Relaxed structures: HgMg2S2Se

In HgMg2S2Se, every Mg atom was replaced by Be or Cd. Each began in the structure of HgMg2S2Se, and the atoms and the lattice relaxed within its symmetry.

HgMg2S2Se (R3m), relaxed in optB88-vdW (VASP):
{"group": "R3m", "cell": {"a": 4.146, "c": 30.472}, "sites": [["Hg", "3a", 0, 0, 0.2276], ["Mg", "3a", 0, 0, 0.001], ["Mg", "3a", 0, 0, 0.4376], ["S", "3a", 0, 0, 0.0818], ["S", "3a", 0, 0, 0.3124], ["Se", "3a", 0, 0, 0.5229]]}

HgMg2S2Se (R3m), relaxed in r2SCAN+D3(BJ)-ATM (our DFT code):
{"group": "R3m", "cell": {"a": 4.117, "c": 30.131}, "sites": [["Hg", "3a", 0, 0, 0.2272], ["Mg", "3a", 0, 0, 0.0008], ["Mg", "3a", 0, 0, 0.4381], ["S", "3a", 0, 0, 0.0819], ["S", "3a", 0, 0, 0.3117], ["Se", "3a", 0, 0, 0.5237]]}

HgMg2S2Se (R3m), relaxed in HISS+SOC (our DFT code):
{"group": "R3m", "cell": {"a": 4.122, "c": 29.997}, "sites": [["Hg", "3a", 0, 0, 0.2266], ["Mg", "3a", 0, 0, 0.0004], ["Mg", "3a", 0, 0, 0.4384], ["S", "3a", 0, 0, 0.0821], ["S", "3a", 0, 0, 0.3109], ["Se", "3a", 0, 0, 0.5249]]}

HgMg2S2Se (R3m), relaxed in LDA (CP2K):
{"group": "R3m", "cell": {"a": 4.118, "c": 29.83}, "sites": [["Hg", "3a", 0, 0, 0.7734], ["Mg", "3a", 0, 0, 0], ["Mg", "3a", 0, 0, 0.5615], ["S", "3a", 0, 0, 0.689], ["S", "3a", 0, 0, 0.918], ["Se", "3a", 0, 0, 0.4748]]}

HgBe2S2Se (R3m), relaxed in PBEsol (our DFT code):
{"group": "R3m", "cell": {"a": 3.641, "c": 28.549}, "sites": [["Be", "3a", 0, 0, 0.0066], ["Be", "3a", 0, 0, 0.4353], ["Hg", "3a", 0, 0, 0.232], ["S", "3a", 0, 0, 0.0798], ["S", "3a", 0, 0, 0.3175], ["Se", "3a", 0, 0, 0.512]]}

HgBe2S2Se (R3m), relaxed in r2SCAN (our DFT code):
{"group": "R3m", "cell": {"a": 3.671, "c": 28.766}, "sites": [["Be", "3a", 0, 0, 0.0069], ["Be", "3a", 0, 0, 0.4357], ["Hg", "3a", 0, 0, 0.2318], ["S", "3a", 0, 0, 0.0796], ["S", "3a", 0, 0, 0.3173], ["Se", "3a", 0, 0, 0.512]]}

HgBe2S2Se (R3m), relaxed in r2SCAN+D3(BJ)-ATM (our DFT code):
{"group": "R3m", "cell": {"a": 3.651, "c": 28.689}, "sites": [["Be", "3a", 0, 0, 0.0069], ["Be", "3a", 0, 0, 0.4356], ["Hg", "3a", 0, 0, 0.2319], ["S", "3a", 0, 0, 0.0796], ["S", "3a", 0, 0, 0.3174], ["Se", "3a", 0, 0, 0.5119]]}

HgBe2S2Se (R3m), relaxed in HISS+SOC (our DFT code):
{"group": "R3m", "cell": {"a": 3.66, "c": 28.458}, "sites": [["Be", "3a", 0, 0, 0.5641], ["Be", "3a", 0, 0, 0.9934], ["Hg", "3a", 0, 0, 0.7687], ["S", "3a", 0, 0, 0.6832], ["S", "3a", 0, 0, 0.9201], ["Se", "3a", 0, 0, 0.4871]]}

HgCd2S2Se (R3m), relaxed in optB88-vdW (VASP):
{"group": "R3m", "cell": {"a": 4.257, "c": 31.398}, "sites": [["Cd", "3a", 0, 0, 0.0001], ["Cd", "3a", 0, 0, 0.4406], ["Hg", "3a", 0, 0, 0.2261], ["S", "3a", 0, 0, 0.0821], ["S", "3a", 0, 0, 0.3084], ["Se", "3a", 0, 0, 0.526]]}

HgCd2S2Se (R3m), relaxed in r2SCAN+D3(BJ)-ATM (our DFT code):
{"group": "R3m", "cell": {"a": 4.212, "c": 30.942}, "sites": [["Cd", "3a", 0, 0, 0.4407], ["Cd", "3a", 0, 0, 0.9999], ["Hg", "3a", 0, 0, 0.2259], ["S", "3a", 0, 0, 0.0822], ["S", "3a", 0, 0, 0.3083], ["Se", "3a", 0, 0, 0.5264]]}

HgCd2S2Se (R3m), relaxed in HISS+SOC (our DFT code):
{"group": "R3m", "cell": {"a": 4.202, "c": 30.829}, "sites": [["Cd", "3a", 0, 0, 0.441], ["Cd", "3a", 0, 0, 0.9997], ["Hg", "3a", 0, 0, 0.2255], ["S", "3a", 0, 0, 0.0822], ["S", "3a", 0, 0, 0.3077], ["Se", "3a", 0, 0, 0.5272]]}

HgCd2S2Se (R3m), relaxed in LDA (CP2K):
{"group": "R3m", "cell": {"a": 4.169, "c": 30.631}, "sites": [["Cd", "3a", 0, 0, 0.4411], ["Cd", "3a", 0, 0, 0.9999], ["Hg", "3a", 0, 0, 0.2257], ["S", "3a", 0, 0, 0.0823], ["S", "3a", 0, 0, 0.3078], ["Se", "3a", 0, 0, 0.5266]]}

HgCd2S2Se (R3m), held on the lattice of HgMg2S2Se, relaxed in HSE06 (our DFT code):
{"group": "R3m", "cell": {"a": 4.139, "c": 30.164}, "sites": [["Cd", "3a", 0, 0, 0.0003], ["Cd", "3a", 0, 0, 0.5596], ["Hg", "3a", 0, 0, 0.7743], ["S", "3a", 0, 0, 0.6915], ["S", "3a", 0, 0, 0.9175], ["Se", "3a", 0, 0, 0.4734]]}

HgCd2S2Se (started in R3m), held on the lattice of HgMg2S2Se, relaxed in PBEsol (our DFT code):
{"group": "Cm", "cell": {"a": 7.154, "b": 4.13, "c": 10.263, "beta": 103.44}, "sites": [["Cd", "2a", 0.4401, 0, 0.32], ["Cd", "2a", 0.4997, 0.5, 0.9987], ["Hg", "2a", 0.2255, 0, 0.6774], ["S", "2a", 0.0828, 0, 0.248], ["S", "2a", 0.309, 0, 0.9266], ["Se", "2a", 0.0262, 0.5, 0.5793]]}

HgCd2S2Se (started in R3m), held on the lattice of HgMg2S2Se, relaxed in r2SCAN (our DFT code):
{"group": "Cm", "cell": {"a": 7.158, "b": 4.133, "c": 10.36, "beta": 103.32}, "sites": [["Cd", "2a", 0.0002, 0, 0.0007], ["Cd", "2a", 0.0596, 0.5, 0.679], ["Hg", "2a", 0.2741, 0.5, 0.3218], ["S", "2a", 0.1913, 0.5, 0.0741], ["S", "2a", 0.4176, 0.5, 0.7529], ["Se", "2a", 0.474, 0, 0.4215]]}

HgCd2S2Se (R3m), held on the lattice of HgMg2S2Se, relaxed in r2SCAN+D3(BJ)-ATM (our DFT code):
{"group": "R3m", "cell": {"a": 4.116, "c": 30.138}, "sites": [["Cd", "3a", 0, 0, 0.0002], ["Cd", "3a", 0, 0, 0.5597], ["Hg", "3a", 0, 0, 0.7738], ["S", "3a", 0, 0, 0.6913], ["S", "3a", 0, 0, 0.9177], ["Se", "3a", 0, 0, 0.4739]]}

HgCd2S2Se (R3m), held on the lattice of HgMg2S2Se, relaxed in HISS+SOC (our DFT code):
{"group": "R3m", "cell": {"a": 4.122, "c": 29.994}, "sites": [["Cd", "3a", 0, 0, 0.4406], ["Cd", "3a", 0, 0, 0.9995], ["Hg", "3a", 0, 0, 0.2256], ["S", "3a", 0, 0, 0.0825], ["S", "3a", 0, 0, 0.3082], ["Se", "3a", 0, 0, 0.527]]}
